Relaxed structures: Cs3RbF4

One point defect at a time was put into Cs3RbF4: F vacancy (next to 4 Cs and 2 Rb); F vacancy (next to 6 Cs). The perfect cell has 32 atoms. Its lattice was held, and the atoms relaxed.

Cs3RbF4 (Pm-3m), relaxed in r2SCAN (our DFT code):
{"group": "Pm-3m", "cell": {"a": 5.934}, "sites": [["Cs", "3d", 0, 0, 0.5], ["F", "1a", 0, 0, 0], ["F", "3c", 0, 0.5, 0.5], ["Rb", "1b", 0.5, 0.5, 0.5]]}

Cs3RbF4 (Pm-3m), relaxed in r2SCAN+D3(BJ) (our DFT code):
{"group": "Pm-3m", "cell": {"a": 5.903}, "sites": [["Cs", "3d", 0, 0, 0.5], ["F", "1a", 0, 0, 0], ["F", "3c", 0, 0.5, 0.5], ["Rb", "1b", 0.5, 0.5, 0.5]]}

Cs3RbF4 (Pm-3m), relaxed in PBE (SIESTA):
{"group": "Pm-3m", "cell": {"a": 5.991}, "sites": [["Cs", "3d", 0, 0, 0.5], ["F", "1a", 0, 0, 0], ["F", "3c", 0, 0.5, 0.5], ["Rb", "1b", 0.5, 0.5, 0.5]]}

A neutral F vacancy (next to 4 Cs and 2 Rb) in Cs3RbF4 (Pm-3m), 32-atom cell, spin-polarized, relaxed in r2SCAN (our DFT code):
{"group": "I4/mmm", "cell": {"a": 11.868, "c": 11.868}, "sites": [["Cs", "8f", 0.25, 0.25, 0.25], ["Cs", "8i", 0, 0.257, 0], ["Cs", "8j", 0, 0.2512, 0.5], ["F", "2b", 0, 0, 0.5], ["F", "4c", 0, 0.5, 0], ["F", "8h", 0.2494, 0.2494, 0.5], ["F", "16n", 0, 0.2525, 0.2515], ["Rb", "4d", 0, 0.5, 0.25], ["Rb", "4e", 0, 0, 0.2646]]}

A neutral F vacancy (next to 4 Cs and 2 Rb) in Cs3RbF4 (Pm-3m), 32-atom cell, spin-polarized, relaxed in PBEsol (our DFT code):
{"group": "I4/mmm", "cell": {"a": 11.768, "c": 11.768}, "sites": [["Cs", "8f", 0.25, 0.25, 0.25], ["Cs", "8i", 0, 0.257, 0], ["Cs", "8j", 0, 0.2511, 0.5], ["F", "2b", 0, 0, 0.5], ["F", "4c", 0, 0.5, 0], ["F", "8h", 0.2496, 0.2496, 0.5], ["F", "16n", 0, 0.2523, 0.2512], ["Rb", "4d", 0, 0.5, 0.25], ["Rb", "4e", 0, 0, 0.2638]]}

A neutral F vacancy (next to 4 Cs and 2 Rb) in Cs3RbF4 (Pm-3m), 32-atom cell, spin-polarized, relaxed in r2SCAN+D3(BJ) (our DFT code):
{"group": "I4/mmm", "cell": {"a": 11.806, "c": 11.806}, "sites": [["Cs", "8f", 0.25, 0.25, 0.25], ["Cs", "8i", 0, 0.2563, 0], ["Cs", "8j", 0, 0.2511, 0.5], ["F", "2b", 0, 0, 0.5], ["F", "4c", 0, 0.5, 0], ["F", "8h", 0.2495, 0.2495, 0.5], ["F", "16n", 0, 0.2522, 0.2513], ["Rb", "4d", 0, 0.5, 0.25], ["Rb", "4e", 0, 0, 0.2639]]}

A neutral F vacancy (next to 4 Cs and 2 Rb) in Cs3RbF4 (Pm-3m), 32-atom cell, spin-polarized, relaxed in PBE (SIESTA):
{"group": "I4/mmm", "cell": {"a": 11.982, "c": 11.982}, "sites": [["Cs", "8f", 0.25, 0.25, 0.25], ["Cs", "8i", 0, 0.2547, 0], ["Cs", "8j", 0, 0.2513, 0.5], ["F", "2b", 0, 0, 0.5], ["F", "4c", 0, 0.5, 0], ["F", "8h", 0.25, 0.25, 0], ["F", "16n", 0, 0.2523, 0.251], ["Rb", "4d", 0, 0.5, 0.25], ["Rb", "4e", 0, 0, 0.2622]]}

A neutral F vacancy (next to 6 Cs) in Cs3RbF4 (Pm-3m), 32-atom cell, spin-polarized, relaxed in r2SCAN (our DFT code):
{"group": "Im-3m", "cell": {"a": 11.868}, "sites": [["Cs", "12d", 0, 0.25, 0.5], ["Cs", "12e", 0, 0, 0.2569], ["F", "6b", 0, 0, 0.5], ["F", "24h", 0, 0.2505, 0.2505], ["Rb", "8c", 0.25, 0.25, 0.25]]}

A neutral F vacancy (next to 6 Cs) in Cs3RbF4 (Pm-3m), 32-atom cell, spin-polarized, relaxed in PBEsol (our DFT code):
{"group": "Im-3m", "cell": {"a": 11.768}, "sites": [["Cs", "12d", 0, 0.25, 0.5], ["Cs", "12e", 0, 0, 0.2569], ["F", "6b", 0, 0, 0.5], ["F", "24h", 0, 0.2503, 0.2503], ["Rb", "8c", 0.25, 0.25, 0.25]]}

A neutral F vacancy (next to 6 Cs) in Cs3RbF4 (Pm-3m), 32-atom cell, spin-polarized, relaxed in r2SCAN+D3(BJ) (our DFT code):
{"group": "Im-3m", "cell": {"a": 11.806}, "sites": [["Cs", "12d", 0, 0.25, 0.5], ["Cs", "12e", 0, 0, 0.2561], ["F", "6b", 0, 0, 0.5], ["F", "24h", 0, 0.2504, 0.2504], ["Rb", "8c", 0.25, 0.25, 0.25]]}

A neutral F vacancy (next to 6 Cs) in Cs3RbF4 (Pm-3m), 32-atom cell, spin-polarized, relaxed in PBE (SIESTA) (doubtful):
{"group": "Im-3m", "cell": {"a": 11.982}, "sites": [["Cs", "12d", 0, 0.25, 0.5], ["Cs", "12e", 0, 0, 0.2563], ["F", "6b", 0, 0, 0.5], ["F", "24h", 0, 0.2498, 0.2498], ["Rb", "8c", 0.25, 0.25, 0.25]]}
